Relaxed structures: InGa3Al4P8

One point defect at a time was put into InGa3Al4P8: Ga-on-Al antisite (site 1 of 4); Ga-on-Al antisite (site 2 of 4); P vacancy (site 8 of 8). The perfect cell has 48 atoms. Its lattice was held, and the atoms relaxed.

InGa3Al4P8 (R3m), relaxed in r2SCAN+rVV10:
{"group": "R3m", "cell": {"a": 3.893, "c": 76.454}, "sites": [["Al", "3a", 0, 0, 0.2486], ["Al", "3a", 0, 0, 0.377], ["Al", "3a", 0, 0, 0.4999], ["Al", "3a", 0, 0, 0.6231], ["Ga", "3a", 0, 0, 0.1256], ["Ga", "3a", 0, 0, 0.7514], ["Ga", "3a", 0, 0, 0.8743], ["In", "3a", 0, 0, 0.0005], ["P", "3a", 0, 0, 0.0337], ["P", "3a", 0, 0, 0.1565], ["P", "3a", 0, 0, 0.2796], ["P", "3a", 0, 0, 0.408], ["P", "3a", 0, 0, 0.5308], ["P", "3a", 0, 0, 0.6538], ["P", "3a", 0, 0, 0.7822], ["P", "3a", 0, 0, 0.9052]]}

A neutral Ga-on-Al antisite (site 1 of 4) in InGa3Al4P8 (R3m), 48-atom cell, relaxed in r2SCAN:
48
Lattice="-5.8539 3.3798 0 0 6.7595 0 1.9513 -1.1266 -25.5389" pbc="T T T"
In -3.901 2.252 -25.505
In -0.002 2.252 -25.505
In -1.951 5.635 -25.505
P -3.9 2.252 -22.957
P -0.002 2.252 -22.957
P -1.951 5.635 -22.957
Ga -1.951 1.127 -22.185
Al -3.903 4.506 -22.192
Al 0 4.506 -22.192
P -1.951 1.127 -19.82
P -3.903 4.506 -19.823
P 0 4.506 -19.823
Ga 0 0 -19.048
Ga -1.951 3.38 -19.048
Ga -3.903 6.759 -19.048
P 0 0 -16.688
P -1.951 3.379 -16.688
P -3.902 6.76 -16.688
Ga -3.903 2.253 -15.917
Ga 0 2.253 -15.917
Ga -1.951 5.633 -15.917
P -3.903 2.253 -13.547
P 0 2.253 -13.547
P -1.951 5.633 -13.547
Al -1.951 1.127 -12.779
Al -3.903 4.506 -12.778
Al 0 4.506 -12.778
P -1.951 1.127 -10.409
P -3.903 4.506 -10.409
P 0 4.506 -10.409
Ga 0 0 -9.63
Ga -1.951 3.38 -9.63
Ga -3.903 6.76 -9.63
P 0 0 -7.263
P -1.951 3.38 -7.263
P -3.903 6.76 -7.263
Al -3.903 2.253 -6.491
Al 0 2.253 -6.492
Al -1.951 5.633 -6.492
P -3.903 2.253 -4.117
P 0 2.253 -4.117
P -1.951 5.633 -4.117
Al -1.951 1.127 -3.342
Al -3.903 4.506 -3.342
Al 0 4.506 -3.342
P -1.95 1.126 -0.99
P -3.903 4.508 -0.99
P -0.001 4.506 -0.99

A neutral Ga-on-Al antisite (site 1 of 4) in InGa3Al4P8 (R3m), 48-atom cell, relaxed in PBEsol:
48
Lattice="-5.8424 3.3731 0 0 6.7462 0 1.9475 -1.1244 -25.4693" pbc="T T T"
In -3.893 2.248 -25.432
In -0.002 2.248 -25.432
In -1.947 5.624 -25.432
P -3.89 2.246 -22.897
P -0.005 2.246 -22.897
P -1.948 5.627 -22.897
Ga -1.948 1.124 -22.126
Al -3.895 4.498 -22.134
Al 0 4.498 -22.134
P -1.948 1.124 -19.767
P -3.895 4.498 -19.768
P 0 4.498 -19.768
Ga 0 0 -18.999
Ga -1.948 3.373 -18.999
Ga -3.895 6.746 -18.999
P -0.001 0 -16.644
P -1.947 3.372 -16.644
P -3.894 6.747 -16.644
Ga -3.895 2.249 -15.877
Ga 0 2.249 -15.877
Ga -1.947 5.621 -15.877
P -3.895 2.249 -13.514
P 0 2.249 -13.514
P -1.947 5.622 -13.514
Al -1.947 1.124 -12.745
Al -3.895 4.497 -12.745
Al 0 4.497 -12.745
P -1.947 1.124 -10.379
P -3.895 4.497 -10.379
P 0 4.497 -10.379
Ga 0 0 -9.606
Ga -1.947 3.373 -9.606
Ga -3.895 6.746 -9.606
P 0 0 -7.245
P -1.947 3.373 -7.245
P -3.895 6.746 -7.245
Al -3.895 2.249 -6.473
Al 0 2.249 -6.473
Al -1.947 5.622 -6.473
P -3.895 2.249 -4.102
P 0 2.249 -4.102
P -1.948 5.622 -4.102
Al -1.947 1.124 -3.329
Al -3.895 4.498 -3.329
Al 0 4.497 -3.329
P -1.946 1.124 -0.98
P -3.895 4.499 -0.98
P -0.001 4.497 -0.98

A neutral Ga-on-Al antisite (site 1 of 4) in InGa3Al4P8 (R3m), 48-atom cell, relaxed in r2SCAN+rVV10:
48
Lattice="-5.8396 3.3715 0 0 6.743 0 1.9465 -1.1238 -25.4846" pbc="T T T"
In -3.891 2.247 -25.447
In -0.002 2.247 -25.447
In -1.946 5.621 -25.447
P -3.89 2.246 -22.906
P -0.003 2.246 -22.906
P -1.946 5.623 -22.906
Ga -1.947 1.124 -22.136
Al -3.893 4.495 -22.143
Al 0 4.495 -22.143
P -1.947 1.124 -19.777
P -3.893 4.495 -19.779
P 0 4.495 -19.779
Ga 0 0 -19.007
Ga -1.947 3.372 -19.007
Ga -3.893 6.743 -19.007
P -0.001 0 -16.653
P -1.947 3.371 -16.653
P -3.892 6.743 -16.653
Ga -3.893 2.248 -15.885
Ga 0 2.248 -15.885
Ga -1.947 5.619 -15.885
P -3.893 2.248 -13.521
P 0 2.248 -13.521
P -1.947 5.619 -13.521
Al -1.947 1.124 -12.753
Al -3.893 4.495 -12.753
Al 0 4.495 -12.753
P -1.947 1.124 -10.388
P -3.893 4.495 -10.388
P 0 4.495 -10.388
Ga 0 0 -9.611
Ga -1.947 3.371 -9.611
Ga -3.893 6.743 -9.611
P 0 0 -7.25
P -1.947 3.371 -7.25
P -3.893 6.743 -7.25
Al -3.893 2.248 -6.479
Al 0 2.248 -6.479
Al -1.946 5.619 -6.479
P -3.893 2.248 -4.108
P 0 2.248 -4.108
P -1.947 5.619 -4.108
Al -1.946 1.124 -3.334
Al -3.893 4.496 -3.334
Al 0 4.495 -3.334
P -1.945 1.123 -0.986
P -3.893 4.497 -0.986
P -0.001 4.495 -0.986

A neutral Ga-on-Al antisite (site 2 of 4) in InGa3Al4P8 (R3m), 48-atom cell, relaxed in r2SCAN:
48
Lattice="-5.8539 3.3798 0 0 6.7595 0 1.9513 -1.1266 -25.5389" pbc="T T T"
In -3.903 2.253 -25.506
In 0 2.253 -25.506
In -1.951 5.633 -25.506
P -3.903 2.253 -22.957
P 0 2.253 -22.957
P -1.951 5.633 -22.957
Al -1.951 1.127 -22.191
Al -3.903 4.506 -22.191
Al 0 4.506 -22.191
P -1.951 1.127 -19.821
P -3.903 4.506 -19.821
P 0 4.506 -19.821
Ga 0 0 -19.045
Ga -1.951 3.38 -19.045
Ga -3.903 6.759 -19.045
P 0.001 0 -16.684
P -1.951 3.38 -16.684
P -3.903 6.759 -16.684
Ga -3.901 2.252 -15.914
Ga -0.002 2.252 -15.914
Ga -1.951 5.635 -15.914
P -3.901 2.252 -13.547
P -0.002 2.252 -13.547
P -1.951 5.635 -13.547
Ga -1.951 1.127 -12.775
Al -3.903 4.506 -12.778
Al 0 4.506 -12.778
P -1.951 1.127 -10.41
P -3.903 4.506 -10.41
P 0 4.506 -10.41
Ga 0 0 -9.633
Ga -1.951 3.38 -9.633
Ga -3.902 6.76 -9.633
P -0.001 0 -7.266
P -1.951 3.379 -7.266
P -3.902 6.76 -7.266
Al -3.903 2.253 -6.493
Al 0 2.253 -6.493
Al -1.951 5.633 -6.493
P -3.903 2.253 -4.118
P 0 2.253 -4.118
P -1.951 5.633 -4.118
Al -1.951 1.127 -3.344
Al -3.903 4.506 -3.343
Al 0 4.506 -3.343
P -1.951 1.127 -0.991
P -3.903 4.506 -0.991
P 0 4.506 -0.991

A neutral Ga-on-Al antisite (site 2 of 4) in InGa3Al4P8 (R3m), 48-atom cell, relaxed in PBEsol:
48
Lattice="-5.8424 3.3731 0 0 6.7462 0 1.9475 -1.1244 -25.4693" pbc="T T T"
In -3.895 2.249 -25.433
In 0 2.249 -25.433
In -1.947 5.622 -25.433
P -3.895 2.249 -22.897
P 0 2.249 -22.897
P -1.948 5.622 -22.897
Al -1.948 1.124 -22.132
Al -3.895 4.498 -22.132
Al 0 4.498 -22.132
P -1.948 1.124 -19.765
P -3.895 4.498 -19.766
P 0 4.498 -19.766
Ga 0 0 -18.995
Ga -1.948 3.373 -18.995
Ga -3.895 6.746 -18.995
P 0.001 0 -16.639
P -1.947 3.374 -16.639
P -3.896 6.746 -16.639
Ga -3.893 2.248 -15.873
Ga -0.002 2.248 -15.873
Ga -1.947 5.624 -15.873
P -3.89 2.246 -13.512
P -0.005 2.246 -13.512
P -1.947 5.627 -13.512
Ga -1.947 1.124 -12.741
Al -3.895 4.497 -12.745
Al 0 4.497 -12.745
P -1.947 1.124 -10.382
P -3.895 4.497 -10.38
P 0 4.497 -10.38
Ga 0 0 -9.61
Ga -1.947 3.373 -9.61
Ga -3.894 6.746 -9.61
P -0.001 0 -7.248
P -1.947 3.372 -7.248
P -3.894 6.747 -7.248
Al -3.895 2.249 -6.475
Al 0.001 2.249 -6.475
Al -1.947 5.621 -6.475
P -3.895 2.249 -4.104
P 0 2.249 -4.104
P -1.948 5.622 -4.104
Al -1.948 1.124 -3.332
Al -3.895 4.498 -3.331
Al 0 4.498 -3.331
P -1.947 1.124 -0.982
P -3.895 4.498 -0.981
P 0 4.497 -0.981

A neutral Ga-on-Al antisite (site 2 of 4) in InGa3Al4P8 (R3m), 48-atom cell, relaxed in r2SCAN+rVV10:
48
Lattice="-5.8396 3.3715 0 0 6.743 0 1.9465 -1.1238 -25.4846" pbc="T T T"
In -3.893 2.248 -25.448
In 0 2.248 -25.448
In -1.946 5.619 -25.448
P -3.893 2.248 -22.906
P 0 2.248 -22.906
P -1.946 5.619 -22.906
Al -1.947 1.124 -22.142
Al -3.893 4.495 -22.142
Al 0 4.495 -22.142
P -1.947 1.124 -19.776
P -3.893 4.495 -19.777
P 0 4.495 -19.777
Ga 0 0 -19.002
Ga -1.947 3.372 -19.002
Ga -3.893 6.743 -19.002
P 0.001 0 -16.648
P -1.947 3.372 -16.648
P -3.894 6.743 -16.648
Ga -3.891 2.246 -15.881
Ga -0.002 2.246 -15.881
Ga -1.947 5.621 -15.881
P -3.89 2.246 -13.52
P -0.003 2.246 -13.52
P -1.947 5.622 -13.52
Al -3.893 4.495 -12.752
Al 0 4.495 -12.752
Ga -1.947 1.124 -12.749
P -1.947 1.124 -10.39
P -3.893 4.495 -10.389
P 0 4.495 -10.389
Ga 0 0 -9.615
Ga -1.947 3.371 -9.615
Ga -3.893 6.743 -9.615
P -0.001 0 -7.253
P -1.946 3.371 -7.253
P -3.892 6.743 -7.253
Al -3.893 2.248 -6.481
Al 0 2.248 -6.481
Al -1.946 5.619 -6.481
P -3.893 2.248 -4.11
P 0 2.248 -4.11
P -1.947 5.619 -4.11
Al -1.947 1.124 -3.336
Al -3.893 4.495 -3.335
Al 0 4.495 -3.335
P -1.946 1.124 -0.988
P -3.893 4.495 -0.988
P 0 4.495 -0.988

A neutral P vacancy (site 8 of 8) in InGa3Al4P8 (R3m), 48-atom cell, spin-polarized, relaxed in r2SCAN:
47
Lattice="-5.8539 3.3798 0 0 6.7595 0 1.9513 -1.1266 -25.5389" pbc="T T T"
In -2.195 5.774 -25.477
P 0.071 2.231 -23.045
P -3.848 8.962 -23.045
P -1.894 5.6 -22.933
Al -1.896 1.11 -22.241
Al -3.861 4.467 -22.241
Al 0.076 4.463 -22.231
P -1.91 1.117 -19.858
P -3.873 4.475 -19.858
P 0.036 4.486 -19.851
Ga -1.919 3.363 -19.07
Ga -3.866 6.739 -19.084
Ga 0.031 6.74 -19.07
P -1.936 3.372 -16.7
P -3.885 6.749 -16.709
P 0.014 6.75 -16.7
Ga 0.014 2.246 -15.929
Ga -1.939 5.626 -15.925
Ga -3.889 9.004 -15.929
P -0.005 2.257 -13.547
P -1.958 5.637 -13.546
P -3.908 9.015 -13.547
Al -1.959 1.132 -12.773
Al -3.911 4.51 -12.773
Al -0.009 4.512 -12.773
P -3.927 4.522 -10.392
P -0.031 4.524 -10.393
P -1.977 7.9 -10.392
Ga -0.025 0.019 -9.607
Ga -1.981 3.392 -9.607
Ga -3.937 6.779 -9.614
P -0.042 0.032 -7.226
P -2 3.4 -7.226
P -3.957 6.791 -7.237
Al -2.003 5.663 -6.486
Al -0.047 2.287 -6.439
Al -3.955 9.036 -6.439
P -2.045 5.687 -4.116
P -0.065 2.298 -4.039
P -3.974 9.047 -4.039
Al -3.957 4.549 -3.27
Al -0.121 4.576 -3.33
Al -2.015 7.912 -3.27
P -3.836 4.511 -0.915
P -1.922 7.826 -0.915
In -1.561 3.504 -0.109
In -5.767 9.739 -0.109

A neutral P vacancy (site 8 of 8) in InGa3Al4P8 (R3m), 48-atom cell, spin-polarized, relaxed in PBEsol:
47
Lattice="-5.8424 3.3731 0 0 6.7462 0 1.9475 -1.1244 -25.4693" pbc="T T T"
P 0.02 2.255 -22.99
P -1.957 5.627 -22.979
P -3.891 8.975 -22.99
Al -1.943 1.123 -22.214
Al -3.892 4.494 -22.214
Al 0.006 4.494 -22.212
P -1.938 1.129 -19.827
P -3.894 4.487 -19.827
P -0.006 4.501 -19.826
Ga -3.893 6.745 -19.06
Ga 0.001 -0.001 -19.04
Ga -1.946 3.372 -19.04
P 0.001 0 -16.669
P -1.947 3.373 -16.669
P -3.893 6.745 -16.681
Ga 0.002 2.25 -15.897
Ga -1.948 5.622 -15.896
Ga -3.895 8.992 -15.897
P 0 2.25 -13.514
P -1.949 5.623 -13.514
P -3.896 8.994 -13.514
Al -1.948 1.125 -12.736
Al -3.896 4.497 -12.736
Al -0.001 4.498 -12.733
P -1.948 1.125 -10.351
P -3.896 4.498 -10.351
P -0.002 4.499 -10.346
Ga -0.001 0.003 -9.567
Ga -1.951 3.372 -9.567
Ga -3.895 6.746 -9.568
P -0.003 0.009 -7.185
P -1.956 3.371 -7.185
P -3.893 6.745 -7.187
Al -0.003 2.262 -6.405
Al -1.942 5.619 -6.409
Al -3.908 8.991 -6.405
P -0.005 2.249 -4.01
P -3.898 2.253 -4.01
P -1.958 5.628 -4.016
Al -0.009 4.503 -3.298
Al -1.952 1.127 -3.207
Al -3.899 4.5 -3.207
P -3.891 4.496 -0.872
P -1.944 7.868 -0.872
In -1.609 3.563 -0.098
In 0.005 6.358 -0.098
In -4.22 6.934 -0.083

A neutral P vacancy (site 8 of 8) in InGa3Al4P8 (R3m), 48-atom cell, spin-polarized, relaxed in r2SCAN+rVV10:
47
Lattice="-5.8396 3.3715 0 0 6.743 0 1.9465 -1.1238 -25.4846" pbc="T T T"
In -2.188 5.758 -25.423
P 0.075 2.224 -23.007
P -3.835 8.938 -23.007
P -1.886 5.584 -22.887
Al -1.888 1.107 -22.199
Al 0.08 4.449 -22.188
Al -3.849 4.452 -22.199
P -1.903 1.114 -19.819
P -3.862 4.463 -19.819
P 0.038 4.474 -19.812
Ga -1.913 3.354 -19.032
Ga -3.855 6.721 -19.047
Ga 0.032 6.722 -19.032
P -1.93 3.364 -16.667
P -3.874 6.732 -16.677
P 0.015 6.733 -16.667
Ga 0.015 2.24 -15.898
Ga -1.933 5.612 -15.894
Ga -3.879 8.981 -15.898
P -0.005 2.252 -13.521
P -1.954 5.623 -13.519
P -3.899 8.993 -13.521
Al -1.954 1.129 -12.746
Al -3.902 4.5 -12.746
Al -0.01 4.501 -12.746
P -3.92 4.512 -10.368
P -0.033 4.514 -10.368
P -1.974 7.881 -10.368
Ga -0.027 0.021 -9.584
Ga -1.978 3.384 -9.584
Ga -3.929 6.764 -9.592
P -0.044 0.035 -7.208
P -1.999 3.393 -7.208
P -3.95 6.776 -7.22
Al -2.001 5.65 -6.47
Al -0.05 2.285 -6.419
Al -3.95 9.015 -6.419
P -2.044 5.675 -4.103
P -0.07 2.299 -4.022
P -3.972 9.026 -4.022
Al -3.951 4.541 -3.257
Al -0.128 4.569 -3.3
Al -2.015 7.895 -3.257
P -3.823 4.497 -0.908
P -1.913 7.805 -0.908
In -1.542 3.499 -0.119
In -5.748 9.701 -0.119
